Relaxed structures: CsRbLi2Hg2Te4

In CsRbLi2Hg2Te4, every Te atom was replaced by S or Se. Each began in the structure of CsRbLi2Hg2Te4, and the atoms and the lattice relaxed within its symmetry.

CsRbLi2Hg2Te4 (Cmm2), relaxed in vdW-DF3-opt2 (Quantum ESPRESSO):
{"group": "Cmm2", "cell": {"a": 6.546, "b": 15.532, "c": 6.832}, "sites": [["Cs", "2b", 0, 0.5, 0.7176], ["Hg", "4e", 0, 0.2498, 0.4984], ["Li", "4c", 0.25, 0.25, 0.9991], ["Rb", "2a", 0, 0, 0.2878], ["Te", "4e", 0, 0.1334, 0.7842], ["Te", "4e", 0, 0.3678, 0.2156]]}

CsRbLi2Hg2Te4 (Cmm2), relaxed in AM05 (SIESTA):
{"group": "Cmm2", "cell": {"a": 6.452, "b": 15.604, "c": 6.725}, "sites": [["Cs", "2b", 0, 0.5, 0.7328], ["Hg", "4e", 0, 0.2503, 0.4994], ["Li", "4c", 0.25, 0.25, 0.9998], ["Rb", "2a", 0, 0, 0.2691], ["Te", "4e", 0, 0.1332, 0.7795], ["Te", "4e", 0, 0.368, 0.2204]]}

CsRbLi2Hg2S4 (Cmm2), relaxed in PBEsol (our DFT code):
{"group": "Cmm2", "cell": {"a": 6.092, "b": 14.063, "c": 6.054}, "sites": [["Cs", "2b", 0, 0.5, 0.2606], ["Hg", "4e", 0, 0.2487, 0.5001], ["Li", "4c", 0.25, 0.25, 0.9997], ["Rb", "2a", 0, 0, 0.7462], ["S", "4e", 0, 0.1411, 0.21], ["S", "4e", 0, 0.3585, 0.7868]]}

CsRbLi2Hg2S4 (Cmm2), relaxed in vdW-DF3-opt2 (Quantum ESPRESSO):
{"group": "Cmm2", "cell": {"a": 6.128, "b": 14.051, "c": 6.084}, "sites": [["Cs", "2b", 0, 0.5, 0.2648], ["Hg", "4e", 0, 0.2482, 0.5006], ["Li", "4c", 0.25, 0.25, 0.9998], ["Rb", "2a", 0, 0, 0.7419], ["S", "4e", 0, 0.14, 0.2075], ["S", "4e", 0, 0.3592, 0.7887]]}

CsRbLi2Hg2S4 (Cmm2), relaxed in AM05 (SIESTA):
{"group": "Cmm2", "cell": {"a": 6.022, "b": 14.162, "c": 6.03}, "sites": [["Cs", "2b", 0, 0.5, 0.737], ["Hg", "4e", 0, 0.2485, 0.4993], ["Li", "4c", 0.25, 0.25, 0.9998], ["Rb", "2a", 0, 0, 0.259], ["S", "4e", 0, 0.1387, 0.7879], ["S", "4e", 0, 0.3607, 0.2149]]}

CsRbLi2Hg2Se4 (Cmm2), relaxed in PBEsol (our DFT code):
{"group": "Cmm2", "cell": {"a": 6.234, "b": 14.561, "c": 6.3}, "sites": [["Cs", "2b", 0, 0.5, 0.7311], ["Hg", "4e", 0, 0.2495, 0.4991], ["Li", "4c", 0.25, 0.25, 0.9993], ["Rb", "2a", 0, 0, 0.2711], ["Se", "4e", 0, 0.1371, 0.7867], ["Se", "4e", 0, 0.3632, 0.2138]]}

CsRbLi2Hg2Se4 (Cmm2), relaxed in vdW-DF3-opt2 (Quantum ESPRESSO):
{"group": "Cmm2", "cell": {"a": 6.282, "b": 14.567, "c": 6.337}, "sites": [["Cs", "2b", 0, 0.5, 0.7269], ["Hg", "4e", 0, 0.2489, 0.4989], ["Li", "4c", 0.25, 0.25, 0.9994], ["Rb", "2a", 0, 0, 0.2731], ["Se", "4e", 0, 0.1362, 0.7896], ["Se", "4e", 0, 0.3638, 0.2121]]}

CsRbLi2Hg2Se4 (Cmm2), relaxed in AM05 (SIESTA):
{"group": "Cmm2", "cell": {"a": 6.144, "b": 14.703, "c": 6.282}, "sites": [["Cs", "2b", 0, 0.5, 0.7359], ["Hg", "4e", 0, 0.2495, 0.4995], ["Li", "4c", 0.25, 0.25, 0], ["Rb", "2a", 0, 0, 0.2622], ["Se", "4e", 0, 0.1358, 0.7854], ["Se", "4e", 0, 0.3647, 0.2161]]}

CsRbLi2Hg2Se4 (Cmm2), held on the lattice of CsRbLi2Hg2Te4, relaxed in r2SCAN (our DFT code):
{"group": "Cmm2", "cell": {"a": 6.642, "b": 15.776, "c": 6.903}, "sites": [["Cs", "2b", 0, 0.5, 0.7859], ["Hg", "4e", 0, 0.2515, 0.4859], ["Li", "4c", 0.25, 0.25, 0.987], ["Rb", "2a", 0, 0, 0.3305], ["Se", "4e", 0, 0.1519, 0.7618], ["Se", "4e", 0, 0.3493, 0.2071]]}

CsRbLi2Hg2Se4 (Cmm2), held on the lattice of CsRbLi2Hg2Te4, relaxed in PBEsol (our DFT code):
{"group": "Cmm2", "cell": {"a": 6.502, "b": 15.478, "c": 6.782}, "sites": [["Cs", "2b", 0, 0.5, 0.7851], ["Hg", "4e", 0, 0.2518, 0.4864], ["Li", "4c", 0.25, 0.25, 0.9873], ["Rb", "2a", 0, 0, 0.3282], ["Se", "4e", 0, 0.1493, 0.7636], ["Se", "4e", 0, 0.3523, 0.206]]}

CsRbLi2Hg2Se4 (Cmm2), held on the lattice of CsRbLi2Hg2Te4, relaxed in vdW-DF3-opt2 (Quantum ESPRESSO):
{"group": "Cmm2", "cell": {"a": 6.546, "b": 15.533, "c": 6.832}, "sites": [["Cs", "2b", 0, 0.5, 0.7551], ["Hg", "4e", 0, 0.2512, 0.4936], ["Li", "4c", 0.25, 0.25, 0.994], ["Rb", "2a", 0, 0, 0.2975], ["Se", "4e", 0, 0.148, 0.773], ["Se", "4e", 0, 0.3538, 0.2131]]}

CsRbLi2Hg2Se4 (Cmm2), held on the lattice of CsRbLi2Hg2Te4, relaxed in AM05 (SIESTA):
{"group": "Cmm2", "cell": {"a": 6.45, "b": 15.605, "c": 6.726}, "sites": [["Cs", "2b", 0, 0.5, 0.7774], ["Hg", "4e", 0, 0.252, 0.4903], ["Li", "4c", 0.25, 0.25, 0.9908], ["Rb", "2a", 0, 0, 0.3066], ["Se", "4e", 0, 0.1469, 0.7652], ["Se", "4e", 0, 0.3551, 0.2116]]}
